Crystal record: Sr3Pb2O7 (I4/mmm)

Sr3Pb2O7 was derived from Sr3Sn2O7 (Cmcm) by replacing Sn by Ge, then replacing Ge by Pb.

Structure relaxed by HSE06 in the program VASP. Relaxed separately: r2SCAN (VASP) and the machine-learned potential MACE-MPA-0.

Computing times, on virtual CPUs of a shared Intel Xeon server
Method | k-points | One run
HSE06 (VASP) | 3×3×3 | 6.5 min on 16 CPUs
r2SCAN (VASP) | 6×6×6 | 4.9 min on 2 CPUs
LAK (VASP) | 6×6×6 | 10 min on 1 CPU
MACE-MPA-0 | n/a | under 1 s on 1 CPU
One run is the wall time to compute the 12-atom cell from scratch, at fixed geometry with those k-points, plus any analysis of its bands, orbitals and charges, which differs between methods. Semilocal runs correct the energies, forces and stresses of HSE06 (VASP) for a coarse k-mesh, and a single run's time leaves them out.

A machine-learned potential finds that this structure, once disturbed, distorts and gains at least 79 meV per atom. Spin-orbit coupling is left out of the properties listed below, though the crystal holds Pb. The HSE06 k-mesh is coarse, which can put its gap about 0.1 eV off.

The crystal is tetragonal (I4/mmm). Its primitive cell in fractional coordinates:
a, b, c = 4.235, 4.235, 10.874 Å; α, β, γ = 78.77°, 78.77°, 90°
O 0 0.5 0
O 0.0988 0.0988 0.8024
O 0.9012 0.9012 0.1976
O 0.4012 0.4012 0.1976
O 0.5988 0.5988 0.8024
O 0.2022 0.7022 0.5956
O 0.7978 0.2978 0.4044
Sr 0.5 0 0
Sr 0.6847 0.1847 0.6305
Sr 0.3153 0.8153 0.3695
Pb 0.1014 0.6014 0.7972
Pb 0.8986 0.3986 0.2028

At 0 K, MACE-MPA-0 finds it unstable, with imaginary vibration at the zone centre (down to 86i cm⁻¹).

Property | Method and value
Band gap (eV) | HSE06 gives 1.43, r2SCAN gives 0.72
Formation energy (eV/atom) | HSE06 gives −1.866, r2SCAN gives −2.071, MACE-MPA-0 gives −1.978
Volume per atom (Å³) | HSE06 gives 15.62, r2SCAN gives 15.81, MACE-MPA-0 gives 16.29
Harmonic-mean electron mass (m_e) | r2SCAN gives 0.304

In HSE06 the gap is indirect; the conduction edge is mainly Pb s and O p. Local-orbital WC in the program SIESTA disagrees on the band gap, giving 0.32 eV.